Relaxed structures: MgMn6Sn6

In MgMn6Sn6, a fraction x of the Sn atoms was replaced by Ge. Every composition used one cell of 13 atoms with 6 of these sites, and the atoms and the lattice relaxed.

MgMn6Sn6 (P6/mmm), spin-polarized, relaxed in r2SCAN (VASP):
{"group": "P6/mmm", "cell": {"a": 5.622, "c": 9.155}, "sites": [["Mg", "1a", 0, 0, 0], ["Mn", "6i", 0, 0.5, 0.2492], ["Sn", "2c", "1/3", "2/3", 0], ["Sn", "2d", "1/3", "2/3", 0.5], ["Sn", "2e", 0, 0, 0.3242]]}

MgMn6Sn5Ge (P6mm), spin-polarized, relaxed in PBEsol (VASP):
{"group": "P6mm", "cell": {"a": 5.3, "c": 8.784}, "sites": [["Ge", "1a", 0, 0, 0.3146], ["Mg", "1a", 0, 0, 0.0087], ["Mn", "3c", 0, 0.5, 0.2502], ["Mn", "3c", 0, 0.5, 0.7503], ["Sn", "1a", 0, 0, 0.677], ["Sn", "2b", "1/3", "2/3", 0.4998], ["Sn", "2b", "1/3", "2/3", 0.9994]]}

MgMn6Sn3Ge3 (P-6m2), spin-polarized, relaxed in PBEsol (VASP):
{"group": "P-6m2", "cell": {"a": 5.173, "c": 8.648}, "sites": [["Ge", "1e", "2/3", "1/3", 0], ["Ge", "2g", 0, 0, 0.308], ["Mg", "1a", 0, 0, 0], ["Mn", "6n", 0.503, 0.0061, 0.2437], ["Sn", "1c", "1/3", "2/3", 0], ["Sn", "1d", "1/3", "2/3", 0.5], ["Sn", "1f", "2/3", "1/3", 0.5]]}

MgMn6SnGe5 (P-6m2), spin-polarized, relaxed in PBEsol (VASP):
{"group": "P-6m2", "cell": {"a": 5.109, "c": 8.159}, "sites": [["Ge", "1c", "1/3", "2/3", 0], ["Ge", "1e", "2/3", "1/3", 0], ["Ge", "1f", "2/3", "1/3", 0.5], ["Ge", "2g", 0, 0, 0.3279], ["Mg", "1a", 0, 0, 0], ["Mn", "6n", 0.5028, 0.0055, 0.2419], ["Sn", "1d", "1/3", "2/3", 0.5]]}

MgMn6Ge6 (P6/mmm), spin-polarized, relaxed in r2SCAN (VASP):
{"group": "P6/mmm", "cell": {"a": 5.148, "c": 8.101}, "sites": [["Ge", "2c", "1/3", "2/3", 0], ["Ge", "2d", "1/3", "2/3", 0.5], ["Ge", "2e", 0, 0, 0.3354], ["Mg", "1a", 0, 0, 0], ["Mn", "6i", 0, 0.5, 0.2504]]}

MgMn6Ge6 (P6/mmm), spin-polarized, relaxed in PBEsol (VASP):
{"group": "P6/mmm", "cell": {"a": 5.074, "c": 7.941}, "sites": [["Ge", "2c", "1/3", "2/3", 0], ["Ge", "2d", "1/3", "2/3", 0.5], ["Ge", "2e", 0, 0, 0.3348], ["Mg", "1a", 0, 0, 0], ["Mn", "6i", 0, 0.5, 0.2498]]}
